Relaxed structures: Sc5In2Al

Films of Sc5In2Al with (100) faces were cut to different thicknesses. Each has the bulk's composition, and bare surfaces. Indices refer to the conventional cell of the ordered crystal (I4/mmm). On the tetragonal axes of the simpler crystal in which Al and Sc aren't told apart, (100) is of the type {110}. The in-plane lattice was held at the bulk's, and all atoms relaxed.

Sc5In2Al (I4/mmm), relaxed in r2SCAN+D3(BJ)-ATM:
{"group": "I4/mmm", "cell": {"a": 4.405, "c": 18.0}, "sites": [["Al", "2b", 0, 0, 0.5], ["In", "4e", 0, 0, 0.2522], ["Sc", "2a", 0, 0, 0], ["Sc", "8g", 0, 0.5, 0.1265]]}

The (100) surface of Sc5In2Al (I4/mmm), 4.5 Å film, relaxed in r2SCAN:
16
Lattice="4.4334 0 0 0 18.051 0 0 0 15.2257" pbc="T T F"
Sc 2.217 9.026 6.083
Sc 0 6.455 6.248
Sc 0 11.596 6.248
In 2.217 4.323 6.516
In 2.217 13.728 6.516
Sc 0 2.057 6.851
Sc 0 15.994 6.851
Al 2.217 0 7.508
Al 0 9.026 7.718
Sc 2.217 6.969 8.375
Sc 2.217 11.082 8.375
In 0 4.703 8.71
In 0 13.348 8.71
Sc 2.217 2.571 8.977
Sc 2.217 15.48 8.977
Sc 0 0 9.143

The (100) surface of Sc5In2Al (I4/mmm), 4.5 Å film, relaxed in PBEsol:
16
Lattice="4.4509 0 0 0 17.2822 0 0 0 15.2257" pbc="T T F"
Sc 2.225 8.641 6.087
Sc 0 6.174 6.271
Sc 0 11.108 6.271
In 2.225 4.144 6.502
In 2.225 13.139 6.502
Sc 0 1.954 6.828
Sc 0 15.328 6.828
Al 2.225 0 7.483
Al 0 8.641 7.743
Sc 2.225 6.687 8.397
Sc 2.225 10.595 8.397
In 0 4.498 8.723
In 0 12.785 8.723
Sc 2.225 2.467 8.955
Sc 2.225 14.815 8.955
Sc 0 0 9.139

The (100) surface of Sc5In2Al (I4/mmm), 4.5 Å film, relaxed in r2SCAN+D3(BJ)-ATM:
16
Lattice="4.4069 0 0 0 17.9814 0 0 0 15.2257" pbc="T T F"
Sc 2.203 8.991 6.069
Sc 0 6.428 6.24
Sc 0 11.554 6.24
In 2.203 4.301 6.516
In 2.203 13.68 6.516
Sc 0 2.044 6.849
Sc 0 15.937 6.849
Al 2.203 0 7.509
Al 0 8.991 7.717
Sc 2.203 6.946 8.376
Sc 2.203 11.035 8.376
In 0 4.69 8.71
In 0 13.292 8.71
Sc 2.203 2.563 8.985
Sc 2.203 15.418 8.985
Sc 0 0 9.156

The (100) surface of Sc5In2Al (I4/mmm), 6.7 Å film, relaxed in r2SCAN:
24
Lattice="4.4334 0 0 0 18.051 0 0 0 17.4511" pbc="T T F"
In 2.217 4.44 6.397
In 2.217 13.611 6.397
Sc 0 2.208 6.475
Sc 0 6.542 6.535
Sc 0 11.509 6.535
Sc 0 15.843 6.475
Sc 2.217 9.026 6.733
Al 2.217 0 6.921
Sc 0 0 8.726
Sc 2.217 2.361 8.726
In 0 4.5 8.726
Sc 2.217 6.786 8.726
Al 0 9.026 8.726
Sc 2.217 11.265 8.726
In 0 13.551 8.726
Sc 2.217 15.691 8.726
Al 2.217 0 10.53
Sc 2.217 9.026 10.718
Sc 0 6.542 10.916
Sc 0 11.509 10.916
Sc 0 2.208 10.976
Sc 0 15.843 10.976
In 2.217 4.44 11.054
In 2.217 13.611 11.054

The (100) surface of Sc5In2Al (I4/mmm), 6.7 Å film, relaxed in PBEsol:
24
Lattice="4.4509 0 0 0 17.2822 0 0 0 17.4511" pbc="T T F"
Sc 0 2.037 6.366
In 2.225 4.229 6.394
In 2.225 13.053 6.394
Sc 0 15.245 6.366
Sc 0 6.281 6.601
Sc 0 11.001 6.601
Al 2.225 0 6.793
Sc 2.225 8.641 6.806
Sc 0 0 8.726
Sc 2.225 2.196 8.726
In 0 4.199 8.726
Sc 2.225 6.343 8.726
Al 0 8.641 8.726
Sc 2.225 10.939 8.726
In 0 13.083 8.726
Sc 2.225 15.086 8.726
Sc 2.225 8.641 10.645
Al 2.225 0 10.658
Sc 0 6.281 10.85
Sc 0 11.001 10.85
Sc 0 2.037 11.085
In 2.225 4.229 11.057
In 2.225 13.053 11.057
Sc 0 15.245 11.085

The (100) surface of Sc5In2Al (I4/mmm), 6.7 Å film, relaxed in r2SCAN+D3(BJ)-ATM:
24
Lattice="4.4069 0 0 0 17.9814 0 0 0 17.4511" pbc="T T F"
In 2.203 4.416 6.401
In 2.203 13.565 6.401
Sc 0 2.185 6.455
Sc 0 6.516 6.537
Sc 0 11.466 6.537
Sc 0 15.796 6.455
Sc 2.203 8.991 6.73
Al 2.203 0 6.892
Sc 0 0 8.726
Sc 2.203 2.336 8.726
In 0 4.473 8.726
Sc 2.203 6.757 8.726
Al 0 8.991 8.726
Sc 2.203 11.224 8.726
In 0 13.508 8.726
Sc 2.203 15.646 8.726
Al 2.203 0 10.559
Sc 2.203 8.991 10.721
Sc 0 6.516 10.914
Sc 0 11.466 10.914
Sc 0 2.185 10.996
Sc 0 15.796 10.996
In 2.203 4.416 11.05
In 2.203 13.565 11.05

The (100) surface of Sc5In2Al (I4/mmm), 8.9 Å film, relaxed in r2SCAN:
32
Lattice="4.4334 0 0 0 18.051 0 0 0 19.6765" pbc="T T F"
In 2.217 4.345 6.406
Sc 0 6.544 6.435
Sc 0 11.507 6.435
In 2.217 13.706 6.406
Sc 0 2.068 6.579
Sc 2.217 9.026 6.552
Sc 0 15.983 6.579
Al 2.217 0 7.059
Al 0 9.026 8.506
In 0 4.486 8.614
Sc 2.217 6.694 8.596
Sc 2.217 11.357 8.596
In 0 13.565 8.614
Sc 2.217 2.349 8.833
Sc 2.217 15.702 8.833
Sc 0 0 8.985
Sc 2.217 9.026 10.691
Sc 0 6.676 10.844
Sc 0 11.375 10.844
Sc 0 2.332 11.081
In 2.217 4.54 11.063
In 2.217 13.511 11.063
Sc 0 15.719 11.081
Al 2.217 0 11.171
Al 0 9.026 12.617
Sc 0 0 13.124
Sc 2.217 6.958 13.098
Sc 2.217 11.094 13.098
Sc 2.217 2.482 13.242
Sc 2.217 15.569 13.242
In 0 4.681 13.27
In 0 13.37 13.27

The (100) surface of Sc5In2Al (I4/mmm), 8.9 Å film, relaxed in PBEsol:
32
Lattice="4.4509 0 0 0 17.2822 0 0 0 19.6765" pbc="T T F"
In 2.225 4.205 6.411
In 2.225 13.078 6.411
Sc 0 1.982 6.513
Sc 0 6.296 6.462
Sc 0 10.986 6.462
Sc 0 15.3 6.513
Sc 2.225 8.641 6.559
Al 2.225 0 6.96
Al 0 8.641 8.527
In 0 4.282 8.635
Sc 2.225 6.456 8.621
Sc 2.225 10.827 8.621
In 0 13 8.635
Sc 2.225 2.242 8.813
Sc 2.225 15.04 8.813
Sc 0 0 8.891
Sc 2.225 8.641 10.785
Sc 0 6.399 10.863
Sc 0 10.883 10.863
In 2.225 4.359 11.042
In 2.225 12.923 11.042
Al 2.225 0 11.15
Sc 0 2.186 11.055
Sc 0 15.097 11.055
Al 0 8.641 12.716
Sc 0 0 13.118
Sc 2.225 2.345 13.214
Sc 2.225 6.659 13.164
Sc 2.225 10.623 13.164
Sc 2.225 14.937 13.214
In 0 4.436 13.266
In 0 12.846 13.266

The (100) surface of Sc5In2Al (I4/mmm), 8.9 Å film, relaxed in r2SCAN+D3(BJ)-ATM:
32
Lattice="4.4069 0 0 0 17.9814 0 0 0 19.6765" pbc="T T F"
In 2.203 4.33 6.415
Sc 0 6.519 6.436
Sc 0 11.463 6.436
In 2.203 13.651 6.415
Sc 2.203 8.991 6.544
Sc 0 2.058 6.572
Sc 0 15.923 6.572
Al 2.203 0 7.048
Al 0 8.991 8.512
In 0 4.469 8.621
Sc 2.203 6.68 8.601
Sc 2.203 11.302 8.601
In 0 13.512 8.621
Sc 2.203 2.337 8.833
Sc 2.203 15.645 8.833
Sc 0 0 8.981
Sc 2.203 8.991 10.696
Sc 0 6.654 10.843
Sc 0 11.328 10.843
Sc 0 2.311 11.076
In 2.203 4.521 11.056
In 2.203 13.46 11.056
Sc 0 15.67 11.076
Al 2.203 0 11.164
Al 0 8.991 12.629
Sc 0 0 13.132
Sc 2.203 6.933 13.104
Sc 2.203 11.049 13.104
Sc 2.203 2.472 13.241
Sc 2.203 15.509 13.241
In 0 4.661 13.262
In 0 13.321 13.262

The (100) surface of Sc5In2Al (I4/mmm), 11.1 Å film, relaxed in r2SCAN:
40
Lattice="4.4334 0 0 0 18.051 0 0 0 21.902" pbc="T T F"
In 2.217 4.436 6.449
In 2.217 13.615 6.449
Sc 0 2.123 6.493
Sc 0 6.631 6.529
Sc 0 11.42 6.529
Sc 0 15.928 6.493
Sc 2.217 9.026 6.639
Al 2.217 0 6.885
Sc 2.217 2.305 8.742
In 0 4.53 8.667
Sc 2.217 6.757 8.736
Al 0 9.026 8.686
Sc 2.217 11.294 8.736
In 0 13.521 8.667
Sc 2.217 15.746 8.742
Sc 0 0 8.822
Al 2.217 0 10.951
Sc 0 2.365 10.951
In 2.217 4.5 10.951
Sc 0 6.713 10.951
Sc 2.217 9.026 10.951
Sc 0 11.338 10.951
In 2.217 13.551 10.951
Sc 0 15.686 10.951
Sc 0 0 13.08
Sc 2.217 2.305 13.16
In 0 4.53 13.235
Sc 2.217 6.757 13.166
Al 0 9.026 13.216
Sc 2.217 11.294 13.166
In 0 13.521 13.235
Sc 2.217 15.746 13.16
Al 2.217 0 15.017
Sc 2.217 9.026 15.263
Sc 0 2.123 15.409
Sc 0 6.631 15.373
Sc 0 11.42 15.373
Sc 0 15.928 15.409
In 2.217 4.436 15.453
In 2.217 13.615 15.453

The (100) surface of Sc5In2Al (I4/mmm), 11.1 Å film, relaxed in PBEsol:
40
Lattice="4.4509 0 0 0 17.2822 0 0 0 21.902" pbc="T T F"
Sc 0 2.047 6.445
In 2.225 4.285 6.429
In 2.225 12.998 6.429
Sc 0 15.236 6.445
Sc 0 6.356 6.534
Sc 0 10.926 6.534
Sc 2.225 8.641 6.615
Al 2.225 0 6.828
Al 0 8.641 8.646
Sc 2.225 2.216 8.719
In 0 4.32 8.676
Sc 2.225 6.488 8.727
Sc 2.225 10.794 8.727
In 0 12.962 8.676
Sc 2.225 15.066 8.719
Sc 0 0 8.766
Al 2.225 0 10.951
Sc 0 2.221 10.951
In 2.225 4.324 10.951
Sc 0 6.445 10.951
Sc 2.225 8.641 10.951
Sc 0 10.837 10.951
In 2.225 12.958 10.951
Sc 0 15.062 10.951
Sc 0 0 13.135
Sc 2.225 2.216 13.183
In 0 4.32 13.226
Sc 2.225 6.488 13.175
Sc 2.225 10.794 13.175
In 0 12.962 13.226
Sc 2.225 15.066 13.183
Al 0 8.641 13.256
Al 2.225 0 15.074
Sc 2.225 8.641 15.287
Sc 0 6.356 15.368
Sc 0 10.926 15.368
Sc 0 2.047 15.457
In 2.225 4.285 15.473
In 2.225 12.998 15.473
Sc 0 15.236 15.457

The (100) surface of Sc5In2Al (I4/mmm), 11.1 Å film, relaxed in r2SCAN+D3(BJ)-ATM:
40
Lattice="4.4069 0 0 0 17.9814 0 0 0 21.902" pbc="T T F"
Sc 0 2.115 6.498
In 2.203 4.42 6.458
Sc 0 6.605 6.532
Sc 0 11.376 6.532
In 2.203 13.562 6.458
Sc 0 15.866 6.498
Sc 2.203 8.991 6.638
Al 2.203 0 6.889
In 0 4.515 8.676
Sc 2.203 6.74 8.742
Al 0 8.991 8.691
Sc 2.203 11.241 8.742
In 0 13.467 8.676
Sc 0 0 8.832
Sc 2.203 2.297 8.75
Sc 2.203 15.684 8.75
Al 2.203 0 10.951
Sc 0 2.358 10.951
In 2.203 4.488 10.951
Sc 0 6.689 10.951
Sc 2.203 8.991 10.951
Sc 0 11.292 10.951
In 2.203 13.493 10.951
Sc 0 15.624 10.951
Sc 0 0 13.07
Sc 2.203 2.297 13.152
In 0 4.515 13.226
Sc 2.203 6.74 13.16
Al 0 8.991 13.211
Sc 2.203 11.241 13.16
In 0 13.467 13.226
Sc 2.203 15.684 13.152
Al 2.203 0 15.012
Sc 2.203 8.991 15.264
Sc 0 2.115 15.404
In 2.203 4.42 15.444
Sc 0 6.605 15.37
Sc 0 11.376 15.37
In 2.203 13.562 15.444
Sc 0 15.866 15.404
